Relaxed structures from a DFT study of F on O's site in CeO2 (Fm-3m)

They can include metastable forms and reference structures, such as a clean host or a free molecule. Learned potentials proposed many of the starting structures, and made any amorphous part.

A periodic cell (Ce20FO39, charge +1), relaxed in r2SCAN:
60
Lattice="-2.7188 5.4377 8.1565 8.1565 5.4377 2.7188 -8.1565 5.4377 -2.7188" pbc="T T T"
F -6.796 6.801 -1.363
O -4.126 6.794 -1.36
O -4.065 4.069 -1.34
Ce -2.7 2.702 -0.002
Ce 0.001 5.437 0.002
Ce -2.738 8.138 -0.005
Ce -5.382 5.379 0.05
O -6.8 6.805 1.307
O -4.093 9.503 1.347
O -1.372 9.509 1.334
O 1.358 4.045 1.355
O -4.063 4.063 1.364
O -1.359 4.084 1.381
O -4.077 6.774 1.363
O -1.357 6.799 1.366
O 1.36 6.8 1.356
O 1.359 9.556 1.357
Ce 2.716 5.437 2.711
Ce -2.716 5.454 2.732
Ce -5.443 8.164 2.713
Ce 0.006 8.163 2.713
Ce -2.717 10.874 2.71
Ce -0.054 2.784 2.772
O -1.367 4.099 4.091
O 1.337 4.092 4.088
O -4.078 6.809 4.074
O -1.352 6.815 4.097
O 1.37 6.801 4.073
O 4.1 6.785 4.067
O 6.846 6.795 4.072
O -9.54 9.516 4.076
O -6.806 9.536 4.09
O -4.078 9.519 4.075
O -1.351 9.534 4.059
O 1.383 9.516 4.074
O -4.079 12.228 4.075
O -1.367 12.262 4.076
Ce 2.735 8.147 5.432
Ce -2.714 8.163 5.437
Ce -5.44 10.874 5.441
Ce 0.001 10.898 5.415
Ce -2.736 13.584 5.437
Ce -0.001 5.461 5.454
O -4.079 6.774 6.787
O -1.357 6.807 6.841
O 1.365 6.826 6.794
O -4.063 9.502 6.803
O -1.337 9.53 6.78
O 1.367 9.538 6.778
O 4.079 9.519 6.794
O -4.1 12.222 6.801
O -1.37 12.239 6.795
O 1.352 12.255 6.772
Ce 0.053 8.222 8.096
Ce 2.716 10.891 8.136
Ce -0.006 13.601 8.155
O 1.358 9.521 9.489
O 4.062 9.5 9.505
O 1.358 12.236 9.502
Ce 5.382 10.817 10.818

A periodic cell (Ce39FO77, charge +1), relaxed in r2SCAN:
117
Lattice="-8.1565 5.4377 8.1565 -8.1565 -8.1565 5.4377 8.1565 5.4377 8.1565" pbc="T T T"
O -1.366 -1.363 1.336
Ce -2.718 0.008 2.714
O 1.358 1.363 4.026
O -4.062 -4.062 4.062
O -4.065 -1.349 4.07
O -1.339 -1.338 4.063
O -4.079 1.363 4.081
O -1.368 1.386 4.087
Ce -5.377 -5.379 5.377
Ce -2.702 -2.701 5.432
Ce -5.434 -0.002 5.435
Ce 0.005 0.008 5.44
Ce 2.711 2.716 5.434
Ce -2.736 2.724 5.456
F -6.798 -6.797 6.798
O -6.796 -4.13 6.794
O -4.072 -4.07 6.77
O -6.795 -1.383 6.796
O -4.075 -1.356 6.793
O -1.356 -1.353 6.787
O -6.795 1.349 6.797
O -4.082 1.369 6.804
O -1.362 1.363 6.801
O 1.356 1.362 6.774
O -6.823 4.067 6.793
O -4.098 4.092 6.818
O -1.374 4.086 6.809
O 1.352 4.08 6.795
O 4.066 4.074 6.782
Ce -5.443 -2.717 8.149
Ce -8.218 -5.377 8.216
Ce -8.152 0 8.157
Ce -2.719 0 8.157
Ce -5.443 2.717 8.164
Ce -0.004 2.721 8.155
Ce -2.72 5.442 8.165
O -9.533 -4.063 9.533
O -6.823 -4.067 9.519
O -4.097 -4.093 9.494
O -9.516 -1.35 9.518
O -4.082 -1.369 9.51
O -1.363 -1.364 9.511
O -6.796 -1.349 9.516
O -9.511 1.362 9.512
O -6.794 1.383 9.519
O -4.075 1.355 9.519
O -1.356 1.353 9.526
O 1.358 1.359 9.506
O -6.796 4.131 9.518
O -4.072 4.07 9.543
O -1.359 4.075 9.52
O 1.359 4.079 9.512
O 4.077 4.082 9.506
Ce -8.159 -2.702 10.891
Ce -2.736 -2.724 10.857
Ce -10.86 0.008 10.863
Ce -5.434 0.002 10.877
Ce 0.005 -0.008 10.874
Ce -8.149 2.722 10.873
Ce -2.703 2.7 10.881
Ce 2.721 2.734 10.858
Ce -5.378 5.379 10.936
Ce 0.001 5.432 10.873
O -9.514 -1.351 12.238
O -6.798 -1.355 12.236
O -4.079 -1.364 12.231
O -1.367 -1.387 12.226
O -12.228 -1.336 12.231
O -4.066 1.348 12.243
O -1.34 1.337 12.249
O -9.504 1.374 12.23
O -6.79 1.361 12.237
O 1.385 1.362 12.225
O -6.772 4.076 12.246
O -4.062 4.061 12.249
O -1.348 4.063 12.24
O 1.367 4.076 12.232
O -4.073 6.774 12.24
O -1.359 6.788 12.23
O 1.358 6.792 12.234
Ce -5.439 -2.717 13.589
Ce -8.156 0.004 13.596
Ce -2.718 -0.009 13.598
Ce -5.435 2.703 13.611
Ce 0.007 2.715 13.597
Ce -2.704 5.43 13.607
Ce -0.002 8.139 13.578
O -9.515 1.362 14.949
O -1.376 9.5 14.936
O -12.286 -1.36 14.954
O -9.537 -1.359 14.954
O -6.797 -1.36 14.953
O -4.059 -1.36 14.954
O -1.309 -1.36 14.953
O -6.798 1.358 14.959
O -4.08 1.355 14.961
O -1.367 1.364 14.977
O -6.799 4.078 14.963
O -4.079 4.077 14.963
O -1.355 4.075 14.956
O -4.082 6.794 14.95
O -1.36 6.787 14.952
Ce -10.877 -0.004 16.305
Ce -5.439 -0.003 16.318
Ce -8.161 2.717 16.315
Ce -2.734 2.732 16.32
Ce -5.443 5.438 16.312
Ce -2.734 8.144 16.305
Ce -0.061 10.815 16.253
O -9.53 1.351 17.662
O -6.804 1.356 17.673
O -4.091 1.365 17.687
O -6.801 4.076 17.696
O -4.083 4.082 17.675
O -4.078 6.799 17.663
Ce -5.445 2.721 19.035
O -6.798 4.075 20.443

A periodic cell (Ce20FO39, charge +1), relaxed in HSE06:
60
Lattice="-2.7188 5.4377 8.1565 8.1565 5.4377 2.7188 -8.1565 5.4377 -2.7188" pbc="T T T"
F -6.797 6.8 -1.363
O -4.131 6.792 -1.359
O -4.062 4.066 -1.336
Ce -2.693 2.696 -0.003
Ce 0.002 5.437 0.003
Ce -2.745 8.133 -0.003
Ce -5.375 5.37 0.057
O -6.801 6.807 1.303
O -4.097 9.5 1.345
O -1.376 9.504 1.329
O 1.359 4.043 1.355
O -4.064 4.063 1.361
O -1.361 4.085 1.384
O -4.078 6.77 1.367
O -1.358 6.798 1.368
O 1.359 6.8 1.356
O 1.359 9.558 1.356
Ce 2.716 5.437 2.709
Ce -2.716 5.456 2.736
Ce -5.446 8.167 2.713
Ce 0.006 8.163 2.713
Ce -2.717 10.871 2.707
Ce -0.06 2.792 2.778
O -1.364 4.099 4.09
O 1.332 4.096 4.091
O -4.079 6.811 4.075
O -1.352 6.817 4.101
O 1.372 6.802 4.074
O 4.104 6.783 4.067
O 6.85 6.793 4.071
O -9.544 9.515 4.074
O -6.808 9.539 4.093
O -4.078 9.519 4.075
O -1.348 9.538 4.056
O 1.387 9.515 4.076
O -4.079 12.227 4.075
O -1.371 12.268 4.076
Ce 2.739 8.144 5.431
Ce -2.71 8.167 5.437
Ce -5.44 10.871 5.443
Ce 0 10.904 5.409
Ce -2.74 13.582 5.438
Ce 0 5.467 5.46
O -4.079 6.77 6.783
O -1.356 6.807 6.846
O 1.37 6.83 6.793
O -4.059 9.499 6.805
O -1.332 9.534 6.777
O 1.364 9.537 6.779
O 4.078 9.519 6.794
O -4.104 12.22 6.802
O -1.372 12.24 6.795
O 1.351 12.256 6.768
Ce 0.06 8.23 8.09
Ce 2.715 10.894 8.133
Ce -0.007 13.601 8.155
O 1.36 9.523 9.485
O 4.063 9.501 9.508
O 1.358 12.235 9.5
Ce 5.375 10.808 10.812

A periodic cell (Ce20FO39, net moment 1 μB), relaxed in HSE06:
60
Lattice="-2.7188 5.4377 8.1565 8.1565 5.4377 2.7188 -8.1565 5.4377 -2.7188" pbc="T T T"
O -4.12 6.793 -1.364
O -4.039 4.074 -1.344
F -6.776 6.82 -1.346
Ce -2.699 2.698 -0.01
Ce 0.002 5.441 0.004
Ce -2.735 8.145 -0.007
Ce -5.376 5.359 0.058
O -4.07 4.06 1.349
O -6.802 6.806 1.311
O -4.125 9.5 1.34
O 1.346 4.039 1.362
O -1.366 4.096 1.369
O -4.078 6.772 1.355
O -1.359 6.79 1.356
O 1.349 6.782 1.362
O -1.427 9.464 1.391
O 1.41 9.504 1.412
Ce 2.707 5.438 2.708
Ce -2.715 5.461 2.723
Ce -5.443 8.168 2.71
Ce -0.003 8.16 2.716
Ce -2.719 10.869 2.706
Ce -0.079 2.793 2.78
O -9.479 9.481 4.03
O -1.373 4.104 4.066
O 1.32 4.094 4.096
O -4.076 6.809 4.053
O -1.36 6.816 4.079
O 1.359 6.804 4.077
O 4.081 6.779 4.066
O 6.793 6.844 4.127
O -6.778 9.54 4.096
O -4.063 9.521 4.071
O -1.34 9.545 4.083
O 1.383 9.521 4.101
O -4.064 12.233 4.072
O -1.364 12.266 4.106
Ce 2.739 8.144 5.432
Ce -2.706 8.172 5.434
Ce -5.429 10.874 5.443
Ce -0.001 10.904 5.422
Ce -2.735 13.591 5.449
Ce 0.005 5.465 5.46
O -4.117 6.824 6.74
O 1.398 6.825 6.794
O -1.296 6.865 6.792
O -4.046 9.512 6.801
O 1.371 9.536 6.792
O 4.082 9.526 6.772
O -1.33 9.55 6.792
O -4.097 12.211 6.799
O -1.369 12.237 6.811
O 1.358 12.257 6.772
Ce 0.064 8.232 8.082
Ce 2.726 10.891 8.141
Ce -0.004 13.599 8.156
O 1.337 9.531 9.493
O 4.019 9.458 9.466
O 1.34 12.235 9.501
Ce 5.392 10.825 10.83

A periodic cell (Ce20FO39, charge +1), relaxed in DD-RSH-CAM:
60
Lattice="-2.7188 5.4377 8.1565 8.1565 5.4377 2.7188 -8.1565 5.4377 -2.7188" pbc="T T T"
F -6.797 6.8 -1.363
O -4.135 6.793 -1.359
O -4.061 4.065 -1.335
Ce -2.69 2.696 -0.005
Ce 0.002 5.436 0.004
Ce -2.748 8.132 -0.002
Ce -5.372 5.366 0.06
O -6.801 6.807 1.299
O -4.097 9.501 1.345
O -1.378 9.503 1.329
O 1.359 4.04 1.355
O -4.067 4.067 1.358
O -1.365 4.087 1.384
O -4.077 6.771 1.369
O -1.358 6.799 1.368
O 1.359 6.801 1.356
O 1.359 9.561 1.356
Ce 2.716 5.436 2.709
Ce -2.717 5.459 2.737
Ce -5.447 8.168 2.712
Ce 0.007 8.164 2.713
Ce -2.716 10.87 2.706
Ce -0.064 2.796 2.781
O -1.361 4.095 4.086
O 1.332 4.097 4.093
O -4.078 6.811 4.075
O -1.351 6.814 4.101
O 1.372 6.801 4.073
O 4.104 6.785 4.067
O 6.854 6.793 4.071
O -9.543 9.513 4.07
O -6.808 9.537 4.094
O -4.079 9.519 4.075
O -1.349 9.537 4.056
O 1.386 9.513 4.08
O -4.079 12.226 4.075
O -1.373 12.266 4.077
Ce 2.74 8.141 5.432
Ce -2.709 8.167 5.438
Ce -5.441 10.871 5.444
Ce -0.002 10.905 5.406
Ce -2.74 13.579 5.437
Ce 0.001 5.468 5.463
O -4.08 6.771 6.781
O -1.355 6.807 6.85
O 1.372 6.829 6.792
O -4.059 9.501 6.804
O -1.332 9.535 6.776
O 1.361 9.533 6.782
O 4.078 9.519 6.794
O -4.105 12.223 6.802
O -1.372 12.239 6.795
O 1.351 12.253 6.768
Ce 0.064 8.234 8.087
Ce 2.716 10.897 8.132
Ce -0.007 13.602 8.155
O 1.364 9.524 9.486
O 4.066 9.505 9.511
O 1.358 12.236 9.5
Ce 5.372 10.803 10.808

A periodic cell (Ce20FO39, net moment 1 μB), relaxed in DD-RSH-CAM:
60
Lattice="-2.7188 5.4377 8.1565 8.1565 5.4377 2.7188 -8.1565 5.4377 -2.7188" pbc="T T T"
O -4.12 6.795 -1.369
F -6.768 6.82 -1.336
Ce -2.694 2.702 -0.013
Ce 0.001 5.438 0.004
Ce -2.74 8.145 -0.007
Ce -5.366 5.355 0.061
O -4.077 4.065 1.345
O -6.8 6.805 1.309
O -4.124 9.504 1.346
O 1.345 4.034 1.361
O -1.371 4.104 1.369
O -4.076 6.776 1.359
O -1.357 6.794 1.355
O 1.348 6.777 1.362
O 4.052 6.798 1.352
O -1.438 9.464 1.403
O 1.433 9.489 1.421
Ce 2.705 5.434 2.708
Ce -2.718 5.467 2.722
Ce -5.445 8.166 2.709
Ce -0.002 8.161 2.716
Ce -2.718 10.871 2.716
Ce -0.084 2.798 2.782
O -9.467 9.474 4.021
O -1.372 4.098 4.06
O 1.323 4.094 4.097
O -4.078 6.81 4.054
O -1.362 6.811 4.072
O 1.36 6.807 4.075
O 4.077 6.782 4.069
O 6.781 6.854 4.135
O -6.775 9.537 4.093
O -4.065 9.519 4.071
O -1.339 9.538 4.088
O 1.384 9.521 4.108
O -4.066 12.237 4.075
O -1.361 12.262 4.111
Ce 2.74 8.14 5.434
Ce -2.708 8.172 5.438
Ce -5.427 10.874 5.443
Ce -0.003 10.905 5.419
Ce -2.738 13.588 5.448
Ce 0.008 5.463 5.455
O -4.137 6.839 6.734
O 1.4 6.82 6.789
O -1.284 6.868 6.779
O -6.748 9.511 6.808
O -4.044 9.519 6.798
O 1.367 9.526 6.797
O 4.079 9.528 6.768
O -1.329 9.553 6.79
O -4.096 12.214 6.8
O -1.37 12.236 6.813
O 1.357 12.251 6.771
Ce 0.068 8.238 8.079
Ce 2.723 10.894 8.144
Ce -0.001 13.595 8.154
O 4.006 9.451 9.45
O 1.336 9.533 9.499
Ce 5.397 10.827 10.83
